Relaxed structures: Ca2Pt3InGa4

In Ca2Pt3InGa4, one Ga atom in 12 (site 1 of 3) was replaced by Zn or Ge. All runs used one cell of 30 atoms, in which the atoms and the lattice relaxed.

Ca2Pt3InGa4 (C222), relaxed in r2SCAN:
{"group": "C222", "cell": {"a": 5.965, "b": 5.982, "c": 10.962}, "sites": [["Ca", "4k", 0.25, 0.25, 0.2589], ["Ga", "2c", 0, 0.5, 0.5], ["Ga", "2d", 0, 0, 0.5], ["Ga", "4k", 0.25, 0.25, 0.8518], ["In", "2b", 0, 0.5, 0], ["Pt", "2a", 0, 0, 0], ["Pt", "4k", 0.25, 0.25, 0.6272]]}

Ca2Pt3InGa4 (C222), relaxed in PBEsol:
{"group": "C222", "cell": {"a": 5.917, "b": 5.934, "c": 10.964}, "sites": [["Ca", "4k", 0.25, 0.25, 0.2588], ["Ga", "2c", 0, 0.5, 0.5], ["Ga", "2d", 0, 0, 0.5], ["Ga", "4k", 0.25, 0.25, 0.8517], ["In", "2b", 0, 0.5, 0], ["Pt", "2a", 0, 0, 0], ["Pt", "4k", 0.25, 0.25, 0.6282]]}

Zn substituting for Ga (site 1 of 3) in Ca2Pt3InGa4 (C222), 1 in 12, relaxed in r2SCAN:
{"group": "C222", "cell": {"a": 5.972, "b": 17.843, "c": 10.995}, "sites": [["Ca", "4k", 0.25, 0.25, 0.2594], ["Ca", "8l", 0.2494, 0.417, 0.7405], ["Ga", "2d", 0, 0, 0.5], ["Ga", "4h", 0, 0.167, 0.5], ["Ga", "4h", 0, 0.3353, 0.5], ["Ga", "4k", 0.25, 0.25, 0.8508], ["Ga", "8l", 0.2496, 0.4166, 0.1476], ["In", "2b", 0, 0.5, 0], ["In", "4g", 0, 0.1672, 0], ["Pt", "2a", 0, 0, 0], ["Pt", "4g", 0, 0.3333, 0], ["Pt", "4k", 0.25, 0.25, 0.6265], ["Pt", "8l", 0.2462, 0.0839, 0.3711], ["Zn", "2c", 0, 0.5, 0.5]]}

Zn substituting for Ga (site 1 of 3) in Ca2Pt3InGa4 (C222), 1 in 12, relaxed in PBEsol:
{"group": "C222", "cell": {"a": 5.917, "b": 17.703, "c": 11.006}, "sites": [["Ca", "4k", 0.25, 0.25, 0.2596], ["Ca", "8l", 0.2491, 0.417, 0.7402], ["Ga", "2d", 0, 0, 0.5], ["Ga", "4h", 0, 0.1669, 0.5], ["Ga", "4h", 0, 0.3354, 0.5], ["Ga", "4k", 0.25, 0.25, 0.8506], ["Ga", "8l", 0.2499, 0.4166, 0.1477], ["In", "2b", 0, 0.5, 0], ["In", "4g", 0, 0.1672, 0], ["Pt", "2a", 0, 0, 0], ["Pt", "4g", 0, 0.3333, 0], ["Pt", "4k", 0.25, 0.25, 0.6275], ["Pt", "8l", 0.2462, 0.0839, 0.37], ["Zn", "2c", 0, 0.5, 0.5]]}

Ge substituting for Ga (site 1 of 3) in Ca2Pt3InGa4 (C222), 1 in 12, relaxed in r2SCAN:
{"group": "C222", "cell": {"a": 5.994, "b": 17.996, "c": 10.893}, "sites": [["Ca", "4k", 0.25, 0.25, 0.2587], ["Ca", "8l", 0.2498, 0.0835, 0.7403], ["Ga", "2d", 0, 0, 0.5], ["Ga", "4h", 0, 0.1663, 0.5], ["Ga", "4h", 0, 0.3317, 0.5], ["Ga", "4k", 0.25, 0.25, 0.8527], ["Ga", "8l", 0.2491, 0.0833, 0.1491], ["Ge", "2c", 0, 0.5, 0.5], ["In", "2b", 0, 0.5, 0], ["In", "4g", 0, 0.1662, 0], ["Pt", "2a", 0, 0, 0], ["Pt", "4g", 0, 0.3338, 0], ["Pt", "4k", 0.25, 0.25, 0.6273], ["Pt", "8l", 0.2476, 0.4171, 0.3749]]}

Ge substituting for Ga (site 1 of 3) in Ca2Pt3InGa4 (C222), 1 in 12, relaxed in PBEsol:
{"group": "C222", "cell": {"a": 5.946, "b": 17.847, "c": 10.897}, "sites": [["Ca", "4k", 0.25, 0.25, 0.2586], ["Ca", "8l", 0.2494, 0.0835, 0.7407], ["Ga", "2d", 0, 0, 0.5], ["Ga", "4h", 0, 0.1663, 0.5], ["Ga", "4h", 0, 0.3318, 0.5], ["Ga", "4k", 0.25, 0.25, 0.8526], ["Ga", "8l", 0.2494, 0.0834, 0.149], ["Ge", "2c", 0, 0.5, 0.5], ["In", "2b", 0, 0.5, 0], ["In", "4g", 0, 0.1662, 0], ["Pt", "2a", 0, 0, 0], ["Pt", "4g", 0, 0.3337, 0], ["Pt", "4k", 0.25, 0.25, 0.6283], ["Pt", "8l", 0.2473, 0.4171, 0.3738]]}
